Relaxed structures: SnGe4Si7

In SnGe4Si7, every Si atom was replaced by C or Pb. Each began in the structure of SnGe4Si7, and the atoms and the lattice relaxed within its symmetry.

SnGe4Si7 (P3m1), relaxed in PBEsol (GPAW):
{"group": "P3m1", "cell": {"a": 3.955, "c": 19.494}, "sites": [["Ge", "1a", 0, 0, 0.1205], ["Ge", "1b", "1/3", "2/3", 0.9133], ["Ge", "1c", "2/3", "1/3", 0.4713], ["Ge", "1c", "2/3", "1/3", 0.9568], ["Si", "1a", 0, 0, 0.2444], ["Si", "1a", 0, 0, 0.6313], ["Si", "1a", 0, 0, 0.7524], ["Si", "1b", "1/3", "2/3", 0.2819], ["Si", "1b", "1/3", "2/3", 0.7898], ["Si", "1c", "2/3", "1/3", 0.0799], ["Si", "1c", "2/3", "1/3", 0.5939], ["Sn", "1b", "1/3", "2/3", 0.4146]]}

SnGe4Si7 (P3m1), relaxed in optB86b-vdW (VASP):
{"group": "P3m1", "cell": {"a": 3.98, "c": 19.653}, "sites": [["Ge", "1a", 0, 0, 0.1206], ["Ge", "1b", "1/3", "2/3", 0.9126], ["Ge", "1c", "2/3", "1/3", 0.4719], ["Ge", "1c", "2/3", "1/3", 0.9569], ["Si", "1a", 0, 0, 0.2445], ["Si", "1a", 0, 0, 0.6315], ["Si", "1a", 0, 0, 0.7521], ["Si", "1b", "1/3", "2/3", 0.2818], ["Si", "1b", "1/3", "2/3", 0.7892], ["Si", "1c", "2/3", "1/3", 0.0799], ["Si", "1c", "2/3", "1/3", 0.5944], ["Sn", "1b", "1/3", "2/3", 0.4147]]}

SnGe4C7 (P3m1), unstable to distortion according to a learned potential, relaxed in PBEsol (GPAW):
{"group": "P3m1", "cell": {"a": 2.761, "c": 20.615}, "sites": [["C", "1a", 0, 0, 0.241], ["C", "1a", 0, 0, 0.6515], ["C", "1a", 0, 0, 0.727], ["C", "1b", "1/3", "2/3", 0.261], ["C", "1b", "1/3", "2/3", 0.7498], ["C", "1c", "2/3", "1/3", 0.0958], ["C", "1c", "2/3", "1/3", 0.6286], ["Ge", "1a", 0, 0, 0.142], ["Ge", "1b", "1/3", "2/3", 0.8503], ["Ge", "1c", "2/3", "1/3", 0.5281], ["Ge", "1c", "2/3", "1/3", 0.9992], ["Sn", "1b", "1/3", "2/3", 0.3756]]}

SnGe4C7 (P3m1), unstable to distortion according to a learned potential, relaxed in optB86b-vdW (VASP):
{"group": "P3m1", "cell": {"a": 2.791, "c": 20.874}, "sites": [["C", "1a", 0, 0, 0.241], ["C", "1a", 0, 0, 0.6515], ["C", "1a", 0, 0, 0.7262], ["C", "1b", "1/3", "2/3", 0.2612], ["C", "1b", "1/3", "2/3", 0.7492], ["C", "1c", "2/3", "1/3", 0.0968], ["C", "1c", "2/3", "1/3", 0.6286], ["Ge", "1a", 0, 0, 0.1423], ["Ge", "1b", "1/3", "2/3", 0.8493], ["Ge", "1c", "2/3", "1/3", 0.0004], ["Ge", "1c", "2/3", "1/3", 0.5283], ["Sn", "1b", "1/3", "2/3", 0.3752]]}

SnGe4Pb7 (P3m1), unstable to distortion according to a learned potential, relaxed in PBEsol (GPAW):
{"group": "P3m1", "cell": {"a": 3.351, "c": 33.467}, "sites": [["Ge", "1a", 0, 0, 0.1337], ["Ge", "1b", "1/3", "2/3", 0.9169], ["Ge", "1c", "2/3", "1/3", 0.468], ["Ge", "1c", "2/3", "1/3", 0.9679], ["Pb", "1a", 0, 0, 0.2213], ["Pb", "1a", 0, 0, 0.6441], ["Pb", "1a", 0, 0, 0.7415], ["Pb", "1b", "1/3", "2/3", 0.3084], ["Pb", "1b", "1/3", "2/3", 0.8294], ["Pb", "1c", "2/3", "1/3", 0.0585], ["Pb", "1c", "2/3", "1/3", 0.5574], ["Sn", "1b", "1/3", "2/3", 0.403]]}

SnGe4Pb7 (P3m1), unstable to distortion according to a learned potential, relaxed in optB86b-vdW (VASP):
{"group": "P3m1", "cell": {"a": 3.387, "c": 34.019}, "sites": [["Ge", "1a", 0, 0, 0.1334], ["Ge", "1b", "1/3", "2/3", 0.9164], ["Ge", "1c", "2/3", "1/3", 0.469], ["Ge", "1c", "2/3", "1/3", 0.9677], ["Pb", "1a", 0, 0, 0.2215], ["Pb", "1a", 0, 0, 0.6446], ["Pb", "1a", 0, 0, 0.7416], ["Pb", "1b", "1/3", "2/3", 0.3076], ["Pb", "1b", "1/3", "2/3", 0.8287], ["Pb", "1c", "2/3", "1/3", 0.0582], ["Pb", "1c", "2/3", "1/3", 0.5589], ["Sn", "1b", "1/3", "2/3", 0.4024]]}
